Relaxed structures: Li2BaSiSSe3

In Li2BaSiSSe3, a fraction x of the Se atoms was replaced by Te. Every composition used one cell of 8 atoms with 3 of these sites, and the atoms and the lattice relaxed.

Li2BaSiSSe3 (Cm), relaxed in LDA (VASP):
{"group": "Cm", "cell": {"a": 8.037, "b": 9.632, "c": 6.168, "beta": 129.92}, "sites": [["Ba", "2a", 0.0102, 0.5, 0.5064], ["Li", "4b", 0.4957, 0.258, 0.9992], ["S", "2a", 0.4783, 0.5, 0.118], ["Se", "2a", 0.3569, 0, 0.8818], ["Se", "4b", 0.3446, 0.307, 0.4913], ["Si", "2a", 0.0032, 0, 0.4825]]}

Li2BaSiSSe3 (Cm), relaxed in r2SCAN (GPAW):
{"group": "Cm", "cell": {"a": 8.328, "b": 9.805, "c": 6.318, "beta": 130.26}, "sites": [["Ba", "2a", 0.01, 0.5, 0.5069], ["Li", "4b", 0.4978, 0.258, 0.9997], ["S", "2a", 0.4764, 0.5, 0.1241], ["Se", "2a", 0.3486, 0, 0.8745], ["Se", "4b", 0.3477, 0.3103, 0.4908], ["Si", "2a", 0.003, 0, 0.4833]]}

Li2BaSiSTeSe2 (Cm), relaxed in LDA (VASP):
{"group": "Cm", "cell": {"a": 8.25, "b": 9.561, "c": 6.323, "beta": 128.59}, "sites": [["Ba", "2a", 0.0247, 0.5, 0.5303], ["Li", "4b", 0.0205, 0.2288, 0.0021], ["S", "2a", 0.4703, 0.5, 0.1165], ["Se", "4b", 0.3328, 0.3057, 0.4836], ["Si", "2a", 0.4809, 0.5, 0.4611], ["Te", "2a", 0.3465, 0, 0.8903]]}

Li2BaSiSTeSe2 (Cm), relaxed in r2SCAN (GPAW):
{"group": "Cm", "cell": {"a": 8.599, "b": 9.74, "c": 6.459, "beta": 128.95}, "sites": [["Ba", "2a", 0.0282, 0.5, 0.5319], ["Li", "4b", 0.018, 0.2292, 0.0042], ["S", "2a", 0.467, 0.5, 0.1203], ["Se", "4b", 0.3381, 0.3089, 0.4828], ["Si", "2a", 0.4819, 0.5, 0.4626], ["Te", "2a", 0.3397, 0, 0.8807]]}

Li2BaSiSTe2Se (Cm), relaxed in LDA (VASP):
{"group": "Cm", "cell": {"a": 8.208, "b": 10.42, "c": 6.249, "beta": 130.74}, "sites": [["Ba", "2a", 0.4838, 0.5, 0.4933], ["Li", "4b", 0.0486, 0.2409, 0.0028], ["S", "2a", 0.1265, 0, 0.1119], ["Se", "2a", 0.0016, 0.5, 0.88], ["Si", "2a", 0.4566, 0, 0.4814], ["Te", "4b", 0.1375, 0.3018, 0.4987]]}

Li2BaSiSTe2Se (Cm), relaxed in r2SCAN (GPAW):
{"group": "Cm", "cell": {"a": 8.561, "b": 10.582, "c": 6.435, "beta": 130.83}, "sites": [["Ba", "2a", 0.0089, 0.5, 0.5013], ["Li", "4b", 0.4679, 0.2593, 0.0027], ["S", "2a", 0.4862, 0.5, 0.1225], ["Se", "2a", 0.3609, 0, 0.8721], ["Si", "2a", 0.0225, 0, 0.4829], ["Te", "4b", 0.3574, 0.3063, 0.4927]]}

Li2BaSiSTe3 (Cm), relaxed in LDA (VASP):
{"group": "Cm", "cell": {"a": 8.478, "b": 10.349, "c": 6.449, "beta": 129.62}, "sites": [["Ba", "2a", 0.0228, 0.5, 0.516], ["Li", "4b", 0.4831, 0.2705, 0.0091], ["S", "2a", 0.4786, 0.5, 0.111], ["Si", "2a", 0.0009, 0, 0.4587], ["Te", "2a", 0.3655, 0, 0.8838], ["Te", "4b", 0.3475, 0.3016, 0.491]]}

Li2BaSiSTe3 (Cm), relaxed in r2SCAN (GPAW):
{"group": "Cm", "cell": {"a": 8.91, "b": 10.488, "c": 6.587, "beta": 129.69}, "sites": [["Ba", "2a", 0.0284, 0.5, 0.527], ["Li", "4b", 0.4907, 0.271, 0.009], ["S", "2a", 0.4738, 0.5, 0.1165], ["Si", "2a", 0.4998, 0.5, 0.4612], ["Te", "2a", 0.3509, 0, 0.8748], ["Te", "4b", 0.3474, 0.305, 0.4861]]}
